Relaxed structures: Co4Pt5Cu

The amount of Fe in Co4Pt5Cu was varied, by putting it in place of one Co atom (site 2 of 2) in cells of 20 and 10 atoms. In each cell the atoms and the lattice relaxed.

Co4Pt5Cu (P4/mmm), spin-polarized, relaxed in PBEsol (our DFT code):
{"group": "P4/mmm", "cell": {"a": 2.672, "c": 18.237}, "sites": [["Co", "2g", 0, 0, 0.1], ["Co", "2g", 0, 0, 0.3007], ["Cu", "1b", 0, 0, 0.5], ["Pt", "1c", 0.5, 0.5, 0], ["Pt", "2h", 0.5, 0.5, 0.1998], ["Pt", "2h", 0.5, 0.5, 0.3978]]}

Co4Pt5Cu (P4/mmm), spin-polarized, relaxed in HSE12s (our DFT code) (doubtful: it relaxed to a cell whose proportions differ from the given one's by over 8%):
{"group": "P4/mmm", "cell": {"a": 2.857, "c": 17.537}, "sites": [["Co", "2g", 0, 0, 0.1013], ["Co", "2g", 0, 0, 0.3041], ["Cu", "1b", 0, 0, 0.5], ["Pt", "1c", 0.5, 0.5, 0], ["Pt", "2h", 0.5, 0.5, 0.202], ["Pt", "2h", 0.5, 0.5, 0.4022]]}

Co4Pt5Cu (P4/mmm), spin-polarized, relaxed in HSE06 (our DFT code) (doubtful: it relaxed to a cell whose proportions differ from the given one's by over 8%):
{"group": "P4/mmm", "cell": {"a": 2.84, "c": 17.452}, "sites": [["Co", "2g", 0, 0, 0.101], ["Co", "2g", 0, 0, 0.3029], ["Cu", "1b", 0, 0, 0.5], ["Pt", "1c", 0.5, 0.5, 0], ["Pt", "2h", 0.5, 0.5, 0.2013], ["Pt", "2h", 0.5, 0.5, 0.4015]]}

Co4Pt5Cu (P4/mmm), spin-polarized, relaxed in AM05 (SIESTA):
{"group": "P4/mmm", "cell": {"a": 2.665, "c": 18.173}, "sites": [["Co", "2g", 0, 0, 0.0999], ["Co", "2g", 0, 0, 0.3005], ["Cu", "1b", 0, 0, 0.5], ["Pt", "1c", 0.5, 0.5, 0], ["Pt", "2h", 0.5, 0.5, 0.1998], ["Pt", "2h", 0.5, 0.5, 0.3976]]}

Fe substituting for Co (site 2 of 2) in Co4Pt5Cu (P4/mmm), 12.5% Fe, spin-polarized, relaxed in r2SCAN (our DFT code):
20
Lattice="-2.698 2.698 0 -2.698 -2.698 0 2.698 0 18.4532" pbc="T T T"
Co -2.698 0 1.842
Co 0 0 1.843
Pt -1.349 -1.349 3.686
Pt -1.349 1.349 3.686
Co -2.698 0 5.567
Fe 0 0 5.569
Pt -1.349 -1.349 7.383
Pt -1.349 1.349 7.383
Cu -2.698 0 9.244
Cu 0 0 9.245
Pt -1.349 -1.349 11.098
Pt -1.349 1.349 11.098
Co -2.698 0 12.887
Co 0 0 12.887
Pt -1.349 -1.349 14.752
Pt -1.349 1.349 14.752
Co -2.698 0 16.593
Co 0 0 16.593
Pt -1.349 -1.349 18.439
Pt -1.349 1.349 18.439

Fe substituting for Co (site 2 of 2) in Co4Pt5Cu (P4/mmm), 12.5% Fe, spin-polarized, relaxed in PBEsol (our DFT code):
20
Lattice="-2.6757 2.6757 0 -2.6757 -2.6757 0 2.6757 0 18.2406" pbc="T T T"
Co -2.676 0 1.812
Co 0 0 1.81
Pt -1.338 -1.338 3.632
Pt -1.338 1.338 3.632
Co -2.676 0 5.486
Fe 0 0 5.49
Pt -1.338 -1.338 7.274
Pt -1.338 1.338 7.274
Cu -2.676 0 9.132
Cu 0 0 9.137
Pt -1.338 -1.338 10.99
Pt -1.338 1.338 10.99
Co -2.676 0 12.758
Co 0 0 12.754
Pt -1.338 -1.338 14.595
Pt -1.338 1.338 14.595
Co -2.676 0 16.41
Co 0 0 16.412
Pt -1.338 -1.338 18.232
Pt -1.338 1.338 18.232

Fe substituting for Co (site 2 of 2) in Co4Pt5Cu (P4/mmm), 25% Fe, spin-polarized, relaxed in r2SCAN (our DFT code):
10
Lattice="2.7022 0 0 0 2.7022 0 0 0 18.4591" pbc="T T T"
Co 0 0 1.832
Pt 1.351 1.351 3.67
Fe 0 0 5.566
Pt 1.351 1.351 7.404
Cu 0 0 9.261
Pt 1.351 1.351 11.108
Co 0 0 12.896
Pt 1.351 1.351 14.756
Co 0 0 16.595
Pt 1.351 1.351 18.437

Fe substituting for Co (site 2 of 2) in Co4Pt5Cu (P4/mmm), 25% Fe, spin-polarized, relaxed in PBEsol (our DFT code):
10
Lattice="2.6789 0 0 0 2.6789 0 0 0 18.2657" pbc="T T T"
Co 0 0 1.803
Pt 1.339 1.339 3.625
Fe 0 0 5.494
Pt 1.339 1.339 7.3
Cu 0 0 9.161
Pt 1.339 1.339 11.012
Co 0 0 12.775
Pt 1.339 1.339 14.614
Co 0 0 16.428
Pt 1.339 1.339 18.248

Fe substituting for Co (site 2 of 2) in Co4Pt5Cu (P4/mmm), 25% Fe, spin-polarized, relaxed in HSE12s (our DFT code) (doubtful: it relaxed to a cell whose proportions differ from the given one's by over 8%):
10
Lattice="2.8517 0 0 0 2.8517 0 0 0 17.6898" pbc="T T T"
Co 0 0 1.76
Pt 1.426 1.426 3.526
Fe 0 0 5.378
Pt 1.426 1.426 7.159
Cu 0 0 8.877
Pt 1.426 1.426 10.597
Co 0 0 12.321
Pt 1.426 1.426 14.117
Co 0 0 15.888
Pt 1.426 1.426 17.67

Fe substituting for Co (site 2 of 2) in Co4Pt5Cu (P4/mmm), 25% Fe, spin-polarized, relaxed in AM05 (SIESTA):
10
Lattice="2.6713 0 0 0 2.6713 0 0 0 18.2083" pbc="T T T"
Co 0 0 1.793
Pt 1.336 1.336 3.608
Fe 0 0 5.475
Pt 1.336 1.336 7.276
Cu 0 0 9.134
Pt 1.336 1.336 10.981
Co 0 0 12.74
Pt 1.336 1.336 14.569
Co 0 0 16.378
Pt 1.336 1.336 18.19
